Relaxed structures: BaCaGa4P4

One point defect at a time was put into BaCaGa4P4: Ca interstitial; F interstitial. The perfect cell has 30 atoms. Its lattice was held, and the atoms relaxed.

A neutral Ca interstitial in BaCaGa4P4 (P-3m1), 30-atom cell, relaxed in PBE:
{"group": "P31m", "cell": {"a": 6.814, "c": 17.038}, "sites": [["Ba", "1a", 0, 0, 0.4914], ["Ba", "2b", "1/3", "2/3", 0.4999], ["Ca", "1a", 0, 0, 0.0084], ["Ca", "1a", 0, 0, 0.7621], ["Ca", "2b", "1/3", "2/3", 0.0014], ["Ga", "3c", 0, 0.3709, 0.683], ["Ga", "3c", 0, 0.3747, 0.8344], ["Ga", "3c", 0, 0.6678, 0.1682], ["Ga", "3c", 0, 0.6682, 0.3135], ["P", "3c", 0, 0.3362, 0.1093], ["P", "3c", 0, 0.3363, 0.3665], ["P", "3c", 0, 0.6888, 0.8904], ["P", "3c", 0, 0.6906, 0.633]]}

A neutral F interstitial in BaCaGa4P4 (P-3m1), 30-atom cell, relaxed in PBE:
{"group": "P31m", "cell": {"a": 6.814, "c": 17.038}, "sites": [["Ba", "3c", 0, 0.3418, 0.5012], ["Ca", "3c", 0, 0.3322, 0.0013], ["F", "1a", 0, 0, 0.4727], ["Ga", "1a", 0, 0, 0.1664], ["Ga", "1a", 0, 0, 0.3121], ["Ga", "2b", "1/3", "2/3", 0.1645], ["Ga", "2b", "1/3", "2/3", 0.3096], ["Ga", "3c", 0, 0.6641, 0.8368], ["Ga", "3c", 0, 0.666, 0.6917], ["P", "1a", 0, 0, 0.6457], ["P", "1a", 0, 0, 0.8916], ["P", "2b", "1/3", "2/3", 0.6371], ["P", "2b", "1/3", "2/3", 0.894], ["P", "3c", 0, 0.6605, 0.3614], ["P", "3c", 0, 0.6668, 0.1079]]}
